Computed properties of Ba2In4AsP3 (P21)

Ba2In4AsP3 was modelled from BaGa2P2 (P21/c) by replacing 25% of the P by As in an ordered pattern, then replacing Ga by In.

The geometry is from PBE (our DFT code, 420 eV cutoff) under symmetry constraints. Single-point runs followed with the hybrid HSE06@PBE (GPAW). Values from the machine-learned potential PET-MAD-S 1.6 follow a separate relaxation.

Computing times, on virtual CPUs of a shared Intel Xeon (Granite Rapids) server
Method | k-points | One run
PBE (our DFT code) | 3×2×3 | 2.7 min on 1 CPU
r2SCAN (our DFT code) | 3×2×3 | 2.5 min on 2 CPUs
HSE06@PBE (GPAW) | 2×1×2 | not given
PET-MAD-S 1.6 | n/a | under 1 s on 1 CPU
One run is the wall time to compute the 20-atom cell from scratch, at fixed geometry with those k-points, plus any analysis of its bands, orbitals and charges, which differs between methods.

The HSE06@PBE k-mesh misses a band edge, which was reached by a step of 0.15 eV along the PBE bands. The formation energy's elemental references include orthorhombic P.

The crystal is monoclinic (P21). Its primitive cell in extended XYZ format, in Å:
20
Lattice="7.7236 0 -0.1079 0 10.5685 0 -3.4354 0 7.1419" pbc="T T T"
As 2.637 1.216 6.784
As -0.066 6.5 3.821
P 1.588 9.345 0.215
P 4.418 4.061 3.248
P -1.02 3.416 6.785
P 3.591 8.7 3.82
P 5.317 7.149 0.249
P 0.689 1.865 3.214
In 4.159 7.546 6.174
In -1.589 2.262 4.431
In 0.141 3.04 0.873
In 5.865 8.324 2.59
In 4.621 0.086 5.3
In -2.05 5.371 5.305
In -0.28 10.448 1.722
In 6.286 5.164 1.741
Ba 1.802 4.137 5.409
Ba 0.768 9.421 5.196
Ba 2.528 6.459 1.581
Ba 3.478 1.175 1.882

Method | Band gap (eV) | Formation energy (eV/atom) | Volume per atom (Å³) | Bulk modulus (GPa)
PBE | 1.07 | −0.576 | 28.95 | n/a
HSE06@PBE | 1.56 | n/a | n/a | n/a
PET-MAD-S 1.6 | n/a | −0.754 | 28.35 | 39

In PBE the gap is indirect; the valence edge is mainly P p, In p and As p.

At 0 K, PET-MAD-S 1.6 finds no imaginary vibration in a supercell of 80 atoms.